Relaxed structures: Nb2Ta2S5Se3

In Nb2Ta2S5Se3 at 3 GPa, every Ta atom was replaced by V, Mo or W. Each began in the structure of Nb2Ta2S5Se3, and the atoms and the lattice relaxed at 3 GPa within its symmetry.

Nb2V2S5Se3 (P3m1), at 3 GPa, spin-polarized, relaxed in r2SCAN+D3(BJ) (VASP):
{"group": "P3m1", "cell": {"a": 3.333, "c": 22.709}, "sites": [["Nb", "1a", 0, 0, 0.2518], ["Nb", "1a", 0, 0, 0.4997], ["S", "1b", "1/3", "2/3", 0.0586], ["S", "1b", "1/3", "2/3", 0.3185], ["S", "1b", "1/3", "2/3", 0.8128], ["S", "1c", "2/3", "1/3", 0.4329], ["S", "1c", "2/3", "1/3", 0.6918], ["Se", "1b", "1/3", "2/3", 0.5749], ["Se", "1c", "2/3", "1/3", 0.1765], ["Se", "1c", "2/3", "1/3", 0.9304], ["V", "1a", 0, 0, 0.7524], ["V", "1a", 0, 0, 0.9998]]}

Nb2V2S5Se3 (P3m1), at 3 GPa, spin-polarized, relaxed in rev-vdW-DF2 (VASP):
{"group": "P3m1", "cell": {"a": 3.285, "c": 22.843}, "sites": [["Nb", "1a", 0, 0, 0.252], ["Nb", "1a", 0, 0, 0.4992], ["S", "1b", "1/3", "2/3", 0.06], ["S", "1b", "1/3", "2/3", 0.3201], ["S", "1b", "1/3", "2/3", 0.8141], ["S", "1c", "2/3", "1/3", 0.4311], ["S", "1c", "2/3", "1/3", 0.6907], ["Se", "1b", "1/3", "2/3", 0.5761], ["Se", "1c", "2/3", "1/3", 0.1751], ["Se", "1c", "2/3", "1/3", 0.9294], ["V", "1a", 0, 0, 0.7524], ["V", "1a", 0, 0, 0.9998]]}

Nb2Mo2S5Se3 (P3m1), at 3 GPa, relaxed in r2SCAN+D3(BJ) (VASP) (doubtful):
{"group": "P3m1", "cell": {"a": 3.307, "c": 23.188}, "sites": [["Mo", "1a", 0, 0, 0.0013], ["Mo", "1a", 0, 0, 0.7505], ["Nb", "1a", 0, 0, 0.2538], ["Nb", "1a", 0, 0, 0.4974], ["S", "1b", "1/3", "2/3", 0.0646], ["S", "1b", "1/3", "2/3", 0.3198], ["S", "1b", "1/3", "2/3", 0.8148], ["S", "1c", "2/3", "1/3", 0.4315], ["S", "1c", "2/3", "1/3", 0.6864], ["Se", "1b", "1/3", "2/3", 0.5717], ["Se", "1c", "2/3", "1/3", 0.1795], ["Se", "1c", "2/3", "1/3", 0.9287]]}

Nb2Mo2S5Se3 (P3m1), at 3 GPa, relaxed in rev-vdW-DF2 (VASP):
{"group": "P3m1", "cell": {"a": 3.29, "c": 23.212}, "sites": [["Mo", "1a", 0, 0, 0.0016], ["Mo", "1a", 0, 0, 0.7503], ["Nb", "1a", 0, 0, 0.2542], ["Nb", "1a", 0, 0, 0.4972], ["S", "1b", "1/3", "2/3", 0.066], ["S", "1b", "1/3", "2/3", 0.3211], ["S", "1b", "1/3", "2/3", 0.8156], ["S", "1c", "2/3", "1/3", 0.4303], ["S", "1c", "2/3", "1/3", 0.685], ["Se", "1b", "1/3", "2/3", 0.5728], ["Se", "1c", "2/3", "1/3", 0.1785], ["Se", "1c", "2/3", "1/3", 0.9276]]}

Nb2W2S5Se3 (P3m1), at 3 GPa, relaxed in r2SCAN+D3(BJ) (VASP):
{"group": "P3m1", "cell": {"a": 3.308, "c": 23.317}, "sites": [["Nb", "1a", 0, 0, 0.2545], ["Nb", "1a", 0, 0, 0.4966], ["S", "1b", "1/3", "2/3", 0.0649], ["S", "1b", "1/3", "2/3", 0.32], ["S", "1b", "1/3", "2/3", 0.8137], ["S", "1c", "2/3", "1/3", 0.4311], ["S", "1c", "2/3", "1/3", 0.6863], ["Se", "1b", "1/3", "2/3", 0.5705], ["Se", "1c", "2/3", "1/3", 0.1806], ["Se", "1c", "2/3", "1/3", 0.93], ["W", "1a", 0, 0, 0.002], ["W", "1a", 0, 0, 0.7499]]}

Nb2W2S5Se3 (P3m1), at 3 GPa, relaxed in rev-vdW-DF2 (VASP):
{"group": "P3m1", "cell": {"a": 3.291, "c": 23.377}, "sites": [["Nb", "1a", 0, 0, 0.255], ["Nb", "1a", 0, 0, 0.4963], ["S", "1b", "1/3", "2/3", 0.0665], ["S", "1b", "1/3", "2/3", 0.3215], ["S", "1b", "1/3", "2/3", 0.8145], ["S", "1c", "2/3", "1/3", 0.4298], ["S", "1c", "2/3", "1/3", 0.6846], ["Se", "1b", "1/3", "2/3", 0.5714], ["Se", "1c", "2/3", "1/3", 0.1799], ["Se", "1c", "2/3", "1/3", 0.9288], ["W", "1a", 0, 0, 0.0023], ["W", "1a", 0, 0, 0.7495]]}
